Crystal record: GdYTe2 (P-6m2)

The starting structure is that of GdTe (P-6m2), with half of the Gd replaced by Y in one ordered arrangement.

Method
VASP relaxed the cell in PBEsol, with PBE PAW potentials (Y_sv, Te, Gd), a 500 eV cutoff, Gaussian smearing of 0.1 eV. A copy was also relaxed with the machine-learned potential SevenNet-l3i5.

Computing times, on virtual CPUs of a shared server
Method | k-points | One run
PBEsol (VASP) | 10×10×5 | 1.7 min on 6 CPUs
SevenNet-l3i5 | n/a | under 1 s on 1 CPU
One run is the wall time to compute the 4-atom cell from scratch, at fixed geometry with those k-points, plus any analysis of its bands, orbitals and charges, which differs between methods.

The density of states is a broadened average over interpolated bands, and can be 20% or more from the value at the Fermi level itself. The orbitals' densities at the program's own Fermi level add up to more than the PBEsol density of states. Two such values in three are over 10% too low, and some by half. PBEsol: Without U the 4f levels lie too near the Fermi level. The Fermi velocity is from interpolated bands, which at times puts it 10 to 20% too low. The spins were started parallel, and another order may lie lower.

Structure
The crystal is hexagonal (P-6m2). Its primitive cell in extended XYZ format, in Å:
4
Lattice="0 -3.5162 2.0301 0 3.5162 2.0301 -8.0569 0 0" pbc="T T T"
Y -4.028 0 0
Te -6.019 -1.172 2.03
Te -2.038 -1.172 2.03
Gd 0 0 0

Properties
Property | PBEsol | SevenNet-l3i5
Formation energy (eV/atom) | −1.395 | −1.378
Spin moment per atom (μB) | 2.09 | n/a
Volume per atom (Å³) | 28.76 | 30.19
Bulk modulus (GPa) | n/a | 59
Density of states at E_F (states/eV per atom) | 1.04 | n/a
Mean Fermi velocity (10⁵ m/s) | 1.8 | n/a

It has no band gap in PBEsol, and the states at the Fermi level are mainly Gd f.

Stability
At 0 K, SevenNet-l3i5 finds no imaginary vibration in a supercell of 16 atoms.